Computed properties of La2MnAlS6 (P4/mmm)

La2MnAlS6 was modelled from La2FeAlO6 (Cm; itself made from BiFeO3 by substitution) by replacing Fe by Ru, then replacing Ru by Mn, then replacing O by S.

How was it computed?
We optimised the atoms and lattice with plane-wave PBEsol in VASP, keeping the symmetry. We then ran r2SCAN (VASP) on the result.

Computing times, on virtual CPUs of a shared server
Method | k-points | One run
PBEsol (VASP) | 7×7×4 | 2.6 min on 6 CPUs
r2SCAN (VASP) | 7×7×4 | 31 min on 6 CPUs
One run is the wall time to compute the 10-atom cell from scratch, at fixed geometry with those k-points, plus any analysis of its bands, orbitals and charges, which differs between methods.

A machine-learned potential finds that this structure, once disturbed, distorts and gains at least 194 meV per atom. The density of states is a broadened average over interpolated bands, and can be 20% or more from the value at the Fermi level itself. In a related crystal, the spin moment per atom and density of states at E_F still moved on a denser k-mesh. The formation energy's elemental references include antiferromagnetic fcc Mn and the S8 molecule. The spins were started parallel, and another order may lie lower.

Where are the atoms?
The crystal is tetragonal, P4/mmm (No. 123), with a = 4.608 Å, c = 9.141 Å. Its sites are S 2f (0, 1/2, 0), 2g (0, 0, 0.253), 2e (0, 1/2, 1/2); Al 1a (0, 0, 0); Mn 1b (0, 0, 1/2); La 2h (1/2, 1/2, 0.256).

What does the calculation predict?
Formation energy (eV/atom): PBEsol gives −1.369
Spin moment per atom (μB): PBEsol gives 0.37, r2SCAN gives 0.40
Volume per atom (Å³): PBEsol gives 19.41
Density of states at E_F (states/eV per atom): PBEsol gives 0.16, r2SCAN gives 0.08

It has no band gap in PBEsol.